Relaxed structures: ZrTi2V2N5

Biaxial strain was applied to ZrTi2V2N5 in the (001) plane. Positive strain is tensile. Indices refer to the conventional cell of the ordered crystal (Immm). The atoms and the rest of the lattice relaxed, so that the only stress is the imposed one.

ZrTi2V2N5 (Immm), -0.5% biaxial strain in the (001) plane, relaxed in PBE (VASP):
{"group": "Immm", "cell": {"a": 3.016, "b": 4.284, "c": 15.105}, "sites": [["N", "2d", 0, 0.5, 0], ["N", "4j", 0, 0.5, 0.2021], ["N", "4j", 0, 0.5, 0.3917], ["Ti", "4i", 0, 0, 0.3923], ["V", "4i", 0, 0, 0.2029], ["Zr", "2a", 0, 0, 0]]}

ZrTi2V2N5 (Immm), +0.5% biaxial strain in the (001) plane, relaxed in PBE (VASP):
{"group": "Immm", "cell": {"a": 3.046, "b": 4.327, "c": 15.002}, "sites": [["N", "2d", 0, 0.5, 0], ["N", "4j", 0, 0.5, 0.202], ["N", "4j", 0, 0.5, 0.3919], ["Ti", "4i", 0, 0, 0.3923], ["V", "4i", 0, 0, 0.203], ["Zr", "2a", 0, 0, 0]]}

ZrTi2V2N5 (Immm), +1% biaxial strain in the (001) plane, relaxed in PBE (VASP):
{"group": "Immm", "cell": {"a": 3.061, "b": 4.348, "c": 14.952}, "sites": [["N", "2d", 0, 0.5, 0], ["N", "4j", 0, 0.5, 0.2019], ["N", "4j", 0, 0.5, 0.3919], ["Ti", "4i", 0, 0, 0.3923], ["V", "4i", 0, 0, 0.2032], ["Zr", "2a", 0, 0, 0]]}

ZrTi2V2N5 (Immm), +1% biaxial strain in the (001) plane, other dimensions held, relaxed in PBE (VASP):
{"group": "Immm", "cell": {"a": 3.061, "b": 4.348, "c": 15.053}, "sites": [["N", "2d", 0, 0.5, 0], ["N", "4j", 0, 0.5, 0.2019], ["N", "4j", 0, 0.5, 0.392], ["Ti", "4i", 0, 0, 0.392], ["V", "4i", 0, 0, 0.2031], ["Zr", "2a", 0, 0, 0]]}
